Relaxed structures: PbSi7C8

Biaxial strain was applied to PbSi7C8 in the (0001) plane. Positive strain is tensile. Indices refer to the conventional cell of the ordered crystal (R3m). The atoms and the rest of the lattice relaxed, so that the only stress is the imposed one.

PbSi7C8 (R3m), -1% biaxial strain in the (0001) plane, relaxed in PBEsol (Quantum ESPRESSO):
{"group": "R3m", "cell": {"a": 3.119, "c": 62.526}, "sites": [["C", "3a", 0, 0, 0.0963], ["C", "3a", 0, 0, 0.2568], ["C", "3a", 0, 0, 0.3503], ["C", "3a", 0, 0, 0.4697], ["C", "3a", 0, 0, 0.5501], ["C", "3a", 0, 0, 0.7228], ["C", "3a", 0, 0, 0.8432], ["C", "3a", 0, 0, 0.963], ["Pb", "3a", 0, 0, 0.9994], ["Si", "3a", 0, 0, 0.1264], ["Si", "3a", 0, 0, 0.287], ["Si", "3a", 0, 0, 0.3795], ["Si", "3a", 0, 0, 0.4999], ["Si", "3a", 0, 0, 0.5802], ["Si", "3a", 0, 0, 0.753], ["Si", "3a", 0, 0, 0.8734]]}

PbSi7C8 (R3m), -0.5% biaxial strain in the (0001) plane, relaxed in PBEsol (Quantum ESPRESSO):
{"group": "R3m", "cell": {"a": 3.135, "c": 62.447}, "sites": [["C", "3a", 0, 0, 0.037], ["C", "3a", 0, 0, 0.1569], ["C", "3a", 0, 0, 0.2773], ["C", "3a", 0, 0, 0.4499], ["C", "3a", 0, 0, 0.5303], ["C", "3a", 0, 0, 0.6498], ["C", "3a", 0, 0, 0.7432], ["C", "3a", 0, 0, 0.9038], ["Pb", "3a", 0, 0, 0.0005], ["Si", "3a", 0, 0, 0.1266], ["Si", "3a", 0, 0, 0.247], ["Si", "3a", 0, 0, 0.4197], ["Si", "3a", 0, 0, 0.5001], ["Si", "3a", 0, 0, 0.6205], ["Si", "3a", 0, 0, 0.7129], ["Si", "3a", 0, 0, 0.8736]]}

PbSi7C8 (R3m), +0.5% biaxial strain in the (0001) plane, relaxed in PBEsol (Quantum ESPRESSO):
{"group": "R3m", "cell": {"a": 3.167, "c": 62.288}, "sites": [["C", "3a", 0, 0, 0.0961], ["C", "3a", 0, 0, 0.2569], ["C", "3a", 0, 0, 0.3501], ["C", "3a", 0, 0, 0.4696], ["C", "3a", 0, 0, 0.5501], ["C", "3a", 0, 0, 0.7226], ["C", "3a", 0, 0, 0.8431], ["C", "3a", 0, 0, 0.9631], ["Pb", "3a", 0, 0, 0.9997], ["Si", "3a", 0, 0, 0.1264], ["Si", "3a", 0, 0, 0.2872], ["Si", "3a", 0, 0, 0.3795], ["Si", "3a", 0, 0, 0.4999], ["Si", "3a", 0, 0, 0.5803], ["Si", "3a", 0, 0, 0.7529], ["Si", "3a", 0, 0, 0.8734]]}

PbSi7C8 (R3m), +1% biaxial strain in the (0001) plane, relaxed in PBEsol (Quantum ESPRESSO):
{"group": "R3m", "cell": {"a": 3.182, "c": 62.216}, "sites": [["C", "3a", 0, 0, 0.0369], ["C", "3a", 0, 0, 0.157], ["C", "3a", 0, 0, 0.2774], ["C", "3a", 0, 0, 0.4499], ["C", "3a", 0, 0, 0.5304], ["C", "3a", 0, 0, 0.6499], ["C", "3a", 0, 0, 0.7431], ["C", "3a", 0, 0, 0.9039], ["Pb", "3a", 0, 0, 0.0002], ["Si", "3a", 0, 0, 0.1265], ["Si", "3a", 0, 0, 0.2471], ["Si", "3a", 0, 0, 0.4196], ["Si", "3a", 0, 0, 0.5001], ["Si", "3a", 0, 0, 0.6205], ["Si", "3a", 0, 0, 0.7127], ["Si", "3a", 0, 0, 0.8736]]}

PbSi7C8 (R3m), +1% biaxial strain in the (0001) plane, other dimensions held, relaxed in PBEsol (Quantum ESPRESSO):
{"group": "R3m", "cell": {"a": 3.182, "c": 62.368}, "sites": [["C", "3a", 0, 0, 0.0369], ["C", "3a", 0, 0, 0.157], ["C", "3a", 0, 0, 0.2774], ["C", "3a", 0, 0, 0.4499], ["C", "3a", 0, 0, 0.5304], ["C", "3a", 0, 0, 0.6499], ["C", "3a", 0, 0, 0.7431], ["C", "3a", 0, 0, 0.9039], ["Pb", "3a", 0, 0, 0.0002], ["Si", "3a", 0, 0, 0.1266], ["Si", "3a", 0, 0, 0.2471], ["Si", "3a", 0, 0, 0.4196], ["Si", "3a", 0, 0, 0.5001], ["Si", "3a", 0, 0, 0.6205], ["Si", "3a", 0, 0, 0.7127], ["Si", "3a", 0, 0, 0.8736]]}
